Relaxed structures: TiO2

In TiO2, every O atom was replaced by S or Se. Each began in the structure of TiO2, and the atoms and the lattice relaxed within its symmetry.

TiO2 (C2/m), relaxed in HSE06 (VASP):
{"group": "C2/m", "cell": {"a": 12.164, "b": 3.725, "c": 6.537, "beta": 107.03}, "sites": [["O", "4i", 0.0582, 0, 0.871], ["O", "4i", 0.1327, 0, 0.5038], ["O", "4i", 0.1391, 0.5, 0.2068], ["O", "4i", 0.2362, 0.5, 0.8462], ["Ti", "4i", 0.1006, 0, 0.2092], ["Ti", "4i", 0.1944, 0, 0.782]]}

TiS2 (C2/m), relaxed in HSE06 (VASP):
{"group": "C2/m", "cell": {"a": 14.643, "b": 4.746, "c": 7.86, "beta": 106.55}, "sites": [["S", "4i", 0.057, 0, 0.8688], ["S", "4i", 0.1307, 0, 0.5002], ["S", "4i", 0.1334, 0.5, 0.2082], ["S", "4i", 0.2298, 0.5, 0.8569], ["Ti", "4i", 0.114, 0, 0.1835], ["Ti", "4i", 0.2009, 0, 0.7792]]}

TiS2 (C2/m), relaxed in PBEsol (GPAW):
{"group": "C2/m", "cell": {"a": 14.496, "b": 4.754, "c": 7.735, "beta": 106.57}, "sites": [["S", "4i", 0.0573, 0, 0.8491], ["S", "4i", 0.1204, 0.5, 0.1864], ["S", "4i", 0.1515, 0, 0.4957], ["S", "4i", 0.2293, 0.5, 0.8596], ["Ti", "4i", 0.1069, 0, 0.1758], ["Ti", "4i", 0.2117, 0, 0.7881]]}

TiS2 (C2/m), relaxed in r2SCAN (VASP):
{"group": "C2/m", "cell": {"a": 14.71, "b": 4.783, "c": 7.861, "beta": 106.5}, "sites": [["S", "4i", 0.0575, 0, 0.8596], ["S", "4i", 0.1274, 0.5, 0.1973], ["S", "4i", 0.1419, 0, 0.4989], ["S", "4i", 0.2312, 0.5, 0.8573], ["Ti", "4i", 0.1083, 0, 0.181], ["Ti", "4i", 0.207, 0, 0.7846]]}

TiSe2 (C2/m), relaxed in HSE06 (VASP):
{"group": "C2/m", "cell": {"a": 15.293, "b": 5.003, "c": 8.267, "beta": 106.28}, "sites": [["Se", "4i", 0.0572, 0, 0.8715], ["Se", "4i", 0.1299, 0, 0.501], ["Se", "4i", 0.1316, 0.5, 0.2105], ["Se", "4i", 0.2285, 0.5, 0.8617], ["Ti", "4i", 0.1161, 0, 0.1878], ["Ti", "4i", 0.2018, 0, 0.7814]]}

TiSe2 (C2/m), relaxed in PBEsol (GPAW):
{"group": "C2/m", "cell": {"a": 15.078, "b": 5.021, "c": 8.077, "beta": 107.13}, "sites": [["Se", "4i", 0.0571, 0, 0.84], ["Se", "4i", 0.1125, 0.5, 0.1727], ["Se", "4i", 0.1612, 0, 0.494], ["Se", "4i", 0.2259, 0.5, 0.8576], ["Ti", "4i", 0.1077, 0, 0.1711], ["Ti", "4i", 0.2158, 0, 0.7921]]}

TiSe2 (C2/m), relaxed in r2SCAN (VASP):
{"group": "C2/m", "cell": {"a": 15.354, "b": 5.046, "c": 8.274, "beta": 106.16}, "sites": [["Se", "4i", 0.058, 0, 0.8626], ["Se", "4i", 0.1254, 0.5, 0.1982], ["Se", "4i", 0.1421, 0, 0.4996], ["Se", "4i", 0.2294, 0.5, 0.8603], ["Ti", "4i", 0.1111, 0, 0.185], ["Ti", "4i", 0.2075, 0, 0.7865]]}
